Relaxed structures: Ru2Al3

One point defect at a time was put into Ru2Al3: Al vacancy (next to 9 Al and 5 Ru); Al-on-Ru antisite. The perfect cell has 25 atoms. Its lattice was held, and the atoms relaxed.

A neutral Al vacancy (next to 9 Al and 5 Ru) in Ru2Al3 (I4/mmm), 25-atom cell, relaxed in r2SCAN (VASP):
{"group": "I4", "cell": {"a": 6.882, "c": 14.263}, "sites": [["Al", "2a", 0, 0, 0.0046], ["Al", "2a", 0, 0, 0.1996], ["Al", "8c", 0.0943, 0.6964, 0.8947], ["Al", "8c", 0.0964, 0.7184, 0.5023], ["Al", "8c", 0.097, 0.6914, 0.7011], ["Ru", "2a", 0, 0, 0.6084], ["Ru", "2a", 0, 0, 0.8094], ["Ru", "8c", 0.1002, 0.7076, 0.307], ["Ru", "8c", 0.1006, 0.6975, 0.091]]}

A neutral Al vacancy (next to 9 Al and 5 Ru) in Ru2Al3 (I4/mmm), 25-atom cell, relaxed in PBEsol (VASP):
{"group": "I4", "cell": {"a": 6.873, "c": 14.252}, "sites": [["Al", "2a", 0, 0, 0.6049], ["Al", "2a", 0, 0, 0.7997], ["Al", "8c", 0.094, 0.6963, 0.4946], ["Al", "8c", 0.0962, 0.7198, 0.1021], ["Al", "8c", 0.0975, 0.6915, 0.3011], ["Ru", "2a", 0, 0, 0.2091], ["Ru", "2a", 0, 0, 0.4091], ["Ru", "8c", 0.1001, 0.7084, 0.9069], ["Ru", "8c", 0.1004, 0.6971, 0.6911]]}

A neutral Al-on-Ru antisite in Ru2Al3 (I4/mmm), 25-atom cell, relaxed in r2SCAN (VASP):
{"group": "I4", "cell": {"a": 6.882, "c": 14.263}, "sites": [["Al", "2a", 0, 0, 0.0084], ["Al", "2a", 0, 0, 0.2008], ["Al", "2a", 0, 0, 0.3914], ["Al", "2a", 0, 0, 0.6026], ["Al", "8c", 0.1013, 0.7037, 0.8936], ["Al", "8c", 0.1017, 0.6921, 0.5022], ["Al", "8c", 0.106, 0.6838, 0.7031], ["Ru", "2a", 0, 0, 0.7964], ["Ru", "8c", 0.1019, 0.6997, 0.3068], ["Ru", "8c", 0.1067, 0.6976, 0.0944]]}

A neutral Al-on-Ru antisite in Ru2Al3 (I4/mmm), 25-atom cell, relaxed in PBEsol (VASP):
{"group": "I4", "cell": {"a": 6.873, "c": 14.252}, "sites": [["Al", "2a", 0, 0, 0.2029], ["Al", "2a", 0, 0, 0.6092], ["Al", "2a", 0, 0, 0.8009], ["Al", "2a", 0, 0, 0.9913], ["Al", "8c", 0.1013, 0.704, 0.4934], ["Al", "8c", 0.1019, 0.6918, 0.1024], ["Al", "8c", 0.106, 0.6839, 0.303], ["Ru", "2a", 0, 0, 0.3956], ["Ru", "8c", 0.102, 0.6995, 0.9065], ["Ru", "8c", 0.1067, 0.6975, 0.6948]]}
